Computed properties of Pt4NiSi5 (P3m1)

The starting structure is that of Pt2Si3 (P6_3/mmc), with 1/6 of the Si replaced by Ni in one ordered arrangement.

The geometry is from PBE (GPAW, 600 eV cutoff) under symmetry constraints. Values from the machine-learned potential SevenNet-0 and LAK (VASP) follow a separate relaxation.

Computing times, on virtual CPUs of a shared server
Method | k-points | One run
PBE (GPAW) | 9×9×3 | 2.5 min on 4 CPUs
LAK (VASP) | 9×9×3 | not given
SevenNet-0 | n/a | under 1 s on 1 CPU
One run is the wall time to compute the 10-atom cell from scratch, at fixed geometry with those k-points, plus any analysis of its bands, orbitals and charges, which differs between methods.

The density of states is a broadened average over interpolated bands, and can be 20% or more from the value at the Fermi level itself. The properties listed below are for a state with no moment on Ni. The k-mesh alone can make changes of about 3% in the density of states, so its trend here is hardly resolved.

{"space_group": "P3m1 (No. 156)", "abc_angstrom": [3.787, 3.787, 12.942], "angles": [90, 90, 120], "sites": [["Si", "1b", 0.3333, 0.6667, 0.56], ["Si", "1a", 0, 0, 0.4417], ["Si", "1b", 0.3333, 0.6667, 0.9642], ["Si", "1c", 0.6667, 0.3333, 0.2323], ["Si", "1c", 0.6667, 0.3333, 0.7562], ["Ni", "1a", 0, 0, 0.0388], ["Pt", "1b", 0.3333, 0.6667, 0.3686], ["Pt", "1a", 0, 0, 0.8461], ["Pt", "1a", 0, 0, 0.6355], ["Pt", "1b", 0.3333, 0.6667, 0.1565]]}

Property | PBE | SevenNet-0 | LAK
Formation energy (eV/atom) | −0.460 | −0.529 | −0.419
Density of states within 0.4 eV of E_F (states/eV per atom) | 0.39 | n/a | 0.35

At 0 K, PBE in the program VASP finds no imaginary vibration at the zone centre, though SevenNet-0 finds it unstable, with imaginary vibration at the zone centre (down to 28i cm⁻¹).